Relaxed structures: WTi3Se5Te3

Hydrostatic pressure was applied to WTi3Se5Te3. The atoms and the lattice relaxed at each pressure.

WTi3Se5Te3 (P3m1), at 0.5 GPa, relaxed in rVV10:
{"group": "P3m1", "cell": {"a": 3.554, "c": 26.335}, "sites": [["Se", "1a", 0, 0, 0.5688], ["Se", "1a", 0, 0, 0.6912], ["Se", "1c", "2/3", "1/3", 0.3159], ["Se", "1c", "2/3", "1/3", 0.8068], ["Se", "1c", "2/3", "1/3", 0.9292], ["Te", "1a", 0, 0, 0.0509], ["Te", "1a", 0, 0, 0.1933], ["Te", "1c", "2/3", "1/3", 0.4474], ["Ti", "1a", 0, 0, 0.8676], ["Ti", "1c", "2/3", "1/3", 0.122], ["Ti", "1c", "2/3", "1/3", 0.6304], ["W", "1a", 0, 0, 0.3766]]}

WTi3Se5Te3 (P3m1), at 1 GPa, relaxed in rVV10:
{"group": "P3m1", "cell": {"a": 3.545, "c": 26.156}, "sites": [["Se", "1a", 0, 0, 0.5685], ["Se", "1a", 0, 0, 0.6917], ["Se", "1c", "2/3", "1/3", 0.3156], ["Se", "1c", "2/3", "1/3", 0.8062], ["Se", "1c", "2/3", "1/3", 0.9294], ["Te", "1a", 0, 0, 0.0503], ["Te", "1a", 0, 0, 0.1938], ["Te", "1c", "2/3", "1/3", 0.4481], ["Ti", "1a", 0, 0, 0.8675], ["Ti", "1c", "2/3", "1/3", 0.1219], ["Ti", "1c", "2/3", "1/3", 0.6305], ["W", "1a", 0, 0, 0.3767]]}

WTi3Se5Te3 (P3m1), at 2 GPa, relaxed in rVV10:
{"group": "P3m1", "cell": {"a": 3.527, "c": 25.874}, "sites": [["Se", "1a", 0, 0, 0.568], ["Se", "1a", 0, 0, 0.6925], ["Se", "1c", "2/3", "1/3", 0.3149], ["Se", "1c", "2/3", "1/3", 0.8054], ["Se", "1c", "2/3", "1/3", 0.9298], ["Te", "1a", 0, 0, 0.0492], ["Te", "1a", 0, 0, 0.1945], ["Te", "1c", "2/3", "1/3", 0.4492], ["Ti", "1a", 0, 0, 0.8672], ["Ti", "1c", "2/3", "1/3", 0.1217], ["Ti", "1c", "2/3", "1/3", 0.6307], ["W", "1a", 0, 0, 0.3769]]}
